Relaxed structures: Mg2PCl

In Mg2PCl, a fraction x of the Cl atoms was replaced by Br. Every composition used one cell of 12 atoms with 3 of these sites, and the atoms and the lattice relaxed.

Mg6P3BrCl2 (R32), relaxed in PBE (CP2K):
{"group": "R32", "cell": {"a": 7.981, "c": 16.012}, "sites": [["Br", "3b", 0, 0, 0.5], ["Cl", "6c", 0, 0, 0.167], ["Mg", "3a", 0, 0, 0], ["Mg", "6c", 0, 0, 0.3316], ["Mg", "9e", 0, 0.3436, 0.5], ["P", "9d", 0, 0.332, 0]]}

Mg6P3Br2Cl (R32), relaxed in PBE (CP2K):
{"group": "R32", "cell": {"a": 8.046, "c": 16.204}, "sites": [["Br", "6c", 0, 0, 0.1665], ["Cl", "3b", 0, 0, 0.5], ["Mg", "3a", 0, 0, 0], ["Mg", "6c", 0, 0, 0.3346], ["Mg", "9e", 0, 0.323, 0.5], ["P", "9d", 0, 0.3345, 0]]}

Mg2PBr (P-6m2), relaxed in PBEsol (VASP):
{"group": "P-6m2", "cell": {"a": 4.584, "c": 5.329}, "sites": [["Br", "1f", "2/3", "1/3", 0.5], ["Mg", "1b", 0, 0, 0.5], ["Mg", "1e", "2/3", "1/3", 0], ["P", "1a", 0, 0, 0]]}

Mg2PBr (P-6m2), relaxed in PBE (CP2K):
{"group": "P-6m2", "cell": {"a": 4.687, "c": 5.461}, "sites": [["Br", "1f", "2/3", "1/3", 0.5], ["Mg", "1b", 0, 0, 0.5], ["Mg", "1e", "2/3", "1/3", 0], ["P", "1a", 0, 0, 0]]}
